Relaxed structures from a DFT study of B on O's site in Sc2O3 (Ia-3)

They can include metastable forms and reference structures, such as a clean host or a free molecule. Learned potentials proposed many of the starting structures, and made any amorphous part.

A periodic cell (BO47Sc32, charge +4, atomic moments summing to 0.4 μB), relaxed in r2SCAN:
80
Lattice="0 0 -9.8336 0 9.8336 0 9.8336 0 0" pbc="T T T"
Sc 4.922 0.033 -9.802
Sc 7.346 2.165 -9.79
Sc 2.548 2.886 -9.771
Sc 0.027 4.93 -9.777
Sc 4.977 4.939 -9.818
Sc 7.397 7.058 -9.81
Sc 2.613 7.673 -9.693
Sc 9.803 0.027 -9.583
O 3.491 1.293 -8.909
O 6.354 3.644 -8.879
O 1.419 6.218 -8.881
O 8.451 8.586 -8.824
O 8.869 1.458 -8.526
O 0.983 3.533 -8.518
O 5.899 6.326 -8.53
O 4.024 8.45 -8.509
O 1.325 8.882 -8.459
O 6.199 0.958 -8.432
O 3.673 4.002 -8.429
O 8.575 5.875 -8.427
Sc 4.963 2.5 -7.72
Sc 0.012 7.34 -7.688
Sc 2.843 0.006 -7.355
Sc 2.149 4.936 -7.356
Sc 7.064 4.931 -7.359
Sc 7.683 0.034 -7.319
Sc 0.022 2.507 -6.993
Sc 4.957 7.364 -7.006
O 8.574 3.986 -6.293
O 3.683 5.853 -6.307
O 6.215 8.903 -6.284
O 1.35 0.97 -6.216
O 4.036 1.408 -6.238
O 5.891 3.536 -6.194
O 0.98 6.322 -6.198
O 8.884 8.416 -6.147
O 8.49 1.277 -5.829
O 1.423 3.648 -5.834
O 6.362 6.223 -5.834
O 3.549 8.557 -5.849
Sc 2.641 2.21 -5.045
Sc 0.06 9.771 -5.041
Sc 4.943 0.001 -4.941
Sc 7.393 2.809 -4.913
Sc 0.029 4.945 -4.944
Sc 4.973 4.937 -4.902
Sc 2.527 6.992 -4.925
Sc 7.345 7.703 -4.921
O 6.285 1.302 -3.968
O 3.581 3.661 -3.976
O 1.44 8.479 -4.005
O 8.481 6.281 -3.944
O 3.571 1.011 -3.583
O 8.946 3.57 -3.637
O 4.023 6.316 -3.604
O 5.888 8.459 -3.608
O 6.257 3.991 -3.509
O 1.329 5.812 -3.507
O 8.67 9.064 -3.299
O 0.525 0.977 -3.202
Sc 4.947 2.516 -2.8
Sc 0.053 7.249 -2.821
Sc 2.277 9.716 -2.599
Sc 6.873 0.018 -2.438
B 9.505 0.044 -2.389
Sc 2.867 4.919 -2.445
Sc 7.726 4.964 -2.449
Sc 9.802 2.673 -2.107
Sc 4.944 7.346 -2.083
O 0.531 8.969 -1.559
O 8.672 0.862 -1.481
O 1.341 3.935 -1.361
O 6.258 5.89 -1.373
O 5.888 1.415 -1.271
O 4.03 3.547 -1.27
O 8.984 6.336 -1.255
O 3.554 8.84 -1.346
O 8.441 3.636 -0.94
O 3.563 6.2 -0.904
O 6.28 8.569 -0.908

A periodic cell (BO47Sc32, charge +2, atomic moments summing to 0.5 μB), relaxed in r2SCAN:
80
Lattice="0 0 -9.8336 0 9.8336 0 9.8336 0 0" pbc="T T T"
Sc 7.35 2.095 -9.82
Sc 0.016 4.954 -9.819
Sc 0.014 9.799 -9.807
O 3.544 1.3 -8.924
O 6.331 3.634 -8.916
O 1.404 6.238 -8.95
O 8.456 8.546 -8.893
O 5.878 6.317 -8.578
O 4 8.452 -8.576
O 6.219 0.936 -8.456
O 8.916 1.403 -8.545
O 0.981 3.56 -8.51
O 3.678 4.001 -8.505
O 8.564 5.869 -8.447
O 1.307 8.895 -8.434
Sc 4.925 2.47 -7.764
Sc 0.021 7.371 -7.756
Sc 2.227 4.997 -7.495
Sc 2.837 0.008 -7.404
Sc 7.043 4.934 -7.408
Sc 7.725 9.831 -7.395
Sc 4.951 7.394 -7.06
Sc 0.013 2.463 -7.043
O 1.333 0.994 -6.308
O 8.576 3.992 -6.306
O 3.673 5.889 -6.334
O 0.998 6.265 -6.254
O 6.23 8.898 -6.312
O 4.046 1.375 -6.246
O 5.859 3.533 -6.24
O 8.921 8.406 -6.218
O 8.452 1.269 -5.858
O 6.343 6.211 -5.883
O 3.536 8.554 -5.884
Sc 2.582 2.162 -5.027
Sc 7.291 2.773 -5.007
Sc 9.822 5.047 -4.995
Sc 0.001 9.747 -5.007
Sc 4.941 4.949 -4.945
Sc 2.502 7.042 -4.935
Sc 7.365 7.722 -4.923
Sc 4.922 9.816 -4.933
B 0.288 2.73 -4.309
O 6.295 1.284 -4.003
O 3.542 3.666 -4.027
O 8.442 6.169 -3.973
O 1.42 8.608 -3.988
O 0.794 1.597 -3.672
O 9.039 3.331 -3.657
O 3.574 0.988 -3.576
O 6.283 3.959 -3.563
O 1.287 5.886 -3.559
O 3.991 6.321 -3.65
O 5.872 8.444 -3.641
O 8.57 8.899 -3.553
Sc 4.929 2.469 -2.829
Sc 0.017 7.394 -2.8
Sc 7.039 0.003 -2.476
Sc 2.807 4.932 -2.481
Sc 7.705 4.954 -2.43
Sc 2.159 9.816 -2.442
Sc 4.932 7.384 -2.132
Sc 9.818 2.44 -1.836
O 1.295 3.988 -1.368
O 6.23 5.868 -1.434
O 3.643 8.917 -1.435
O 8.545 0.91 -1.349
O 5.863 1.402 -1.315
O 3.988 3.54 -1.333
O 8.905 6.324 -1.296
O 0.964 8.451 -1.298
O 3.545 6.218 -0.966
O 6.321 8.553 -0.961
O 1.42 1.279 -0.949
O 8.43 3.644 -0.943
Sc 4.938 0.007 -0.021
Sc 2.507 2.828 -0.006
Sc 4.951 4.926 -0.044
Sc 7.386 7.05 -0.011
Sc 2.491 7.738 -0.025
